Relaxed structures: Ba3W2O9

In Ba3W2O9, one W atom in 4 was replaced by Mg, Sb or Te. All runs used one cell of 28 atoms, in which the atoms and the lattice relaxed.

Ba3W2O9 (R-3c), relaxed in r2SCAN:
{"group": "R-3c", "cell": {"a": 10.158, "c": 13.995}, "sites": [["Ba", "18e", 0, 0.3291, 0.25], ["O", "18e", 0, 0.1451, 0.75], ["O", "36f", 0.0014, 0.1618, 0.4103], ["W", "12c", 0, 0, 0.145]]}

Ba3W2O9 (R-3c), relaxed in r2SCAN+rVV10:
{"group": "R-3c", "cell": {"a": 10.104, "c": 13.87}, "sites": [["Ba", "18e", 0, 0.3298, 0.25], ["O", "18e", 0, 0.1459, 0.75], ["O", "36f", 0.0014, 0.1627, 0.4115], ["W", "12c", 0, 0, 0.1443]]}

Mg substituting for W in Ba3W2O9 (R-3c), 1 in 4, spin-polarized, relaxed in r2SCAN:
{"group": "R3", "cell": {"a": 10.313, "c": 13.627}, "sites": [["Ba", "9b", 0.0036, 0.3291, 0.5833], ["Ba", "9b", 0.0099, 0.6721, 0.7544], ["Mg", "3a", 0, 0, 0.136], ["O", "9b", 0.0045, 0.1445, 0.7551], ["O", "9b", 0.0061, 0.1848, 0.089], ["O", "9b", 0.0294, 0.1716, 0.4027], ["O", "9b", 0.158, 0.1308, 0.2413], ["O", "9b", 0.1598, 0.1579, 0.9195], ["O", "9b", 0.1639, 0.1542, 0.5908], ["W", "3a", 0, 0, 0.3454], ["W", "3a", 0, 0, 0.6479], ["W", "3a", 0, 0, 0.862]]}

Mg substituting for W in Ba3W2O9 (R-3c), 1 in 4, spin-polarized, relaxed in PBEsol:
{"group": "R3", "cell": {"a": 10.27, "c": 13.422}, "sites": [["Ba", "9b", 0.0013, 0.3402, 0.254], ["Ba", "9b", 0.0126, 0.676, 0.7571], ["Mg", "3a", 0, 0, 0.1261], ["O", "9b", 0.0012, 0.189, 0.0968], ["O", "9b", 0.0066, 0.1457, 0.7548], ["O", "9b", 0.0415, 0.1762, 0.3987], ["O", "9b", 0.1612, 0.1571, 0.9222], ["O", "9b", 0.1642, 0.1284, 0.2368], ["O", "9b", 0.1668, 0.1535, 0.5884], ["W", "3a", 0, 0, 0.3396], ["W", "3a", 0, 0, 0.6454], ["W", "3a", 0, 0, 0.8624]]}

Mg substituting for W in Ba3W2O9 (R-3c), 1 in 4, spin-polarized, relaxed in r2SCAN+rVV10:
{"group": "R3", "cell": {"a": 10.188, "c": 13.629}, "sites": [["Ba", "9b", 0.0052, 0.6674, 0.7523], ["Ba", "9b", 0.0053, 0.3367, 0.2491], ["Mg", "3a", 0, 0, 0.1433], ["O", "9b", 0.0034, 0.8406, 0.9184], ["O", "9b", 0.0093, 0.165, 0.4086], ["O", "9b", 0.1451, 0.0013, 0.755], ["O", "9b", 0.1506, 0.1449, 0.2471], ["O", "9b", 0.1583, 0.4906, 0.7446], ["O", "9b", 0.1616, 0.1597, 0.5907], ["W", "3a", 0, 0, 0.3499], ["W", "3a", 0, 0, 0.6478], ["W", "3a", 0, 0, 0.8618]]}

Mg substituting for W in Ba3W2O9 (R-3c), 1 in 4, spin-polarized, relaxed in HSE06:
{"group": "R3", "cell": {"a": 10.262, "c": 13.909}, "sites": [["Ba", "9b", 0.0006, 0.33, 0.5872], ["Ba", "9b", 0.0068, 0.6716, 0.7534], ["Mg", "3a", 0, 0, 0.1443], ["O", "9b", 0.0116, 0.1803, 0.0776], ["O", "9b", 0.0123, 0.1484, 0.7543], ["O", "9b", 0.0266, 0.1706, 0.4053], ["O", "9b", 0.1551, 0.132, 0.2466], ["O", "9b", 0.1635, 0.1539, 0.9148], ["O", "9b", 0.1658, 0.1514, 0.5938], ["W", "3a", 0, 0, 0.3486], ["W", "3a", 0, 0, 0.6492], ["W", "3a", 0, 0, 0.859]]}

Sb substituting for W in Ba3W2O9 (R-3c), 1 in 4, spin-polarized, relaxed in r2SCAN:
{"group": "R3", "cell": {"a": 10.205, "c": 14.018}, "sites": [["Ba", "9b", 0.0014, 0.3347, 0.5843], ["Ba", "9b", 0.0064, 0.6711, 0.7491], ["O", "9b", 0.0023, 0.8402, 0.9082], ["O", "9b", 0.0065, 0.1638, 0.4114], ["O", "9b", 0.1446, 0.0021, 0.7489], ["O", "9b", 0.1455, 0.1437, 0.2515], ["O", "9b", 0.1615, 0.1601, 0.5893], ["O", "9b", 0.1622, 0.4945, 0.7562], ["Sb", "3a", 0, 0, 0.1471], ["W", "3a", 0, 0, 0.3586], ["W", "3a", 0, 0, 0.6439], ["W", "3a", 0, 0, 0.854]]}

Sb substituting for W in Ba3W2O9 (R-3c), 1 in 4, spin-polarized, relaxed in PBEsol:
{"group": "R3", "cell": {"a": 10.111, "c": 13.896}, "sites": [["Ba", "9b", 0.0018, 0.3336, 0.9183], ["Ba", "9b", 0.0061, 0.671, 0.7493], ["O", "9b", 0.0016, 0.838, 0.9092], ["O", "9b", 0.0079, 0.1662, 0.4123], ["O", "9b", 0.1453, 0.001, 0.7489], ["O", "9b", 0.1481, 0.1455, 0.2516], ["O", "9b", 0.1596, 0.4921, 0.7544], ["O", "9b", 0.164, 0.1615, 0.5884], ["Sb", "3a", 0, 0, 0.1463], ["W", "3a", 0, 0, 0.3585], ["W", "3a", 0, 0, 0.6432], ["W", "3a", 0, 0, 0.8546]]}

Sb substituting for W in Ba3W2O9 (R-3c), 1 in 4, spin-polarized, relaxed in r2SCAN+rVV10:
{"group": "R3", "cell": {"a": 10.154, "c": 13.89}, "sites": [["Ba", "9b", 0.002, 0.3345, 0.5841], ["Ba", "9b", 0.0058, 0.6706, 0.7492], ["O", "9b", 0.0022, 0.8394, 0.9096], ["O", "9b", 0.0062, 0.1645, 0.4123], ["O", "9b", 0.1453, 0.002, 0.749], ["O", "9b", 0.1461, 0.1444, 0.2513], ["O", "9b", 0.1613, 0.4935, 0.7551], ["O", "9b", 0.1625, 0.1607, 0.5882], ["Sb", "3a", 0, 0, 0.146], ["W", "3a", 0, 0, 0.3591], ["W", "3a", 0, 0, 0.6434], ["W", "3a", 0, 0, 0.8548]]}

Sb substituting for W in Ba3W2O9 (R-3c), 1 in 4, spin-polarized, relaxed in HSE06:
{"group": "R3", "cell": {"a": 10.215, "c": 14.136}, "sites": [["Ba", "9b", 0.0047, 0.3347, 0.5834], ["Ba", "9b", 0.0101, 0.6764, 0.7485], ["O", "9b", 0.0005, 0.8403, 0.9062], ["O", "9b", 0.001, 0.1722, 0.0923], ["O", "9b", 0.0015, 0.1437, 0.7486], ["O", "9b", 0.0113, 0.1655, 0.4102], ["O", "9b", 0.1436, 0.1386, 0.2523], ["O", "9b", 0.1622, 0.1576, 0.5909], ["Sb", "3a", 0, 0, 0.1458], ["W", "3a", 0, 0, 0.3594], ["W", "3a", 0, 0, 0.6454], ["W", "3a", 0, 0, 0.8519]]}

Te substituting for W in Ba3W2O9 (R-3c), 1 in 4, relaxed in r2SCAN:
{"group": "R3", "cell": {"a": 10.165, "c": 14.076}, "sites": [["Ba", "9b", 0.0005, 0.3327, 0.917], ["Ba", "9b", 0.0075, 0.674, 0.7486], ["O", "9b", 0.0001, 0.1645, 0.0913], ["O", "9b", 0.0005, 0.1452, 0.7485], ["O", "9b", 0.0015, 0.8395, 0.9076], ["O", "9b", 0.0039, 0.1633, 0.4113], ["O", "9b", 0.1446, 0.1434, 0.2503], ["O", "9b", 0.1622, 0.1598, 0.5891], ["Te", "3a", 0, 0, 0.152], ["W", "3a", 0, 0, 0.3597], ["W", "3a", 0, 0, 0.6444], ["W", "3a", 0, 0, 0.853]]}

Te substituting for W in Ba3W2O9 (R-3c), 1 in 4, relaxed in PBEsol:
{"group": "R3", "cell": {"a": 10.077, "c": 13.963}, "sites": [["Ba", "9b", 0.0012, 0.3334, 0.9172], ["Ba", "9b", 0.0014, 0.6599, 0.4156], ["O", "9b", 0.0003, 0.1674, 0.09], ["O", "9b", 0.0011, 0.1468, 0.7486], ["O", "9b", 0.0012, 0.8376, 0.9085], ["O", "9b", 0.0054, 0.1658, 0.412], ["O", "9b", 0.1466, 0.145, 0.2504], ["O", "9b", 0.1644, 0.1612, 0.5883], ["Te", "3a", 0, 0, 0.1506], ["W", "3a", 0, 0, 0.3598], ["W", "3a", 0, 0, 0.6441], ["W", "3a", 0, 0, 0.8533]]}

Te substituting for W in Ba3W2O9 (R-3c), 1 in 4, relaxed in r2SCAN+rVV10:
{"group": "R3", "cell": {"a": 10.112, "c": 13.941}, "sites": [["Ba", "9b", 0.0003, 0.3323, 0.9173], ["Ba", "9b", 0.0067, 0.6732, 0.7487], ["O", "9b", 0.0001, 0.1457, 0.7486], ["O", "9b", 0.0019, 0.8388, 0.9089], ["O", "9b", 0.0037, 0.1641, 0.4122], ["O", "9b", 0.1452, 0.1443, 0.2501], ["O", "9b", 0.163, 0.1607, 0.588], ["O", "9b", 0.1656, 0.0003, 0.09], ["Te", "3a", 0, 0, 0.1509], ["W", "3a", 0, 0, 0.3602], ["W", "3a", 0, 0, 0.6438], ["W", "3a", 0, 0, 0.8538]]}

Te substituting for W in Ba3W2O9 (R-3c), 1 in 4, relaxed in HSE06:
{"group": "R3", "cell": {"a": 10.163, "c": 14.185}, "sites": [["Ba", "9b", 0.0005, 0.6576, 0.4149], ["Ba", "9b", 0.0015, 0.3344, 0.9161], ["O", "9b", 0.0003, 0.1635, 0.0931], ["O", "9b", 0.0011, 0.1445, 0.7487], ["O", "9b", 0.0012, 0.84, 0.906], ["O", "9b", 0.0045, 0.1628, 0.4098], ["O", "9b", 0.1438, 0.1422, 0.2504], ["O", "9b", 0.1615, 0.159, 0.591], ["Te", "3a", 0, 0, 0.1535], ["W", "3a", 0, 0, 0.3588], ["W", "3a", 0, 0, 0.6456], ["W", "3a", 0, 0, 0.8521]]}
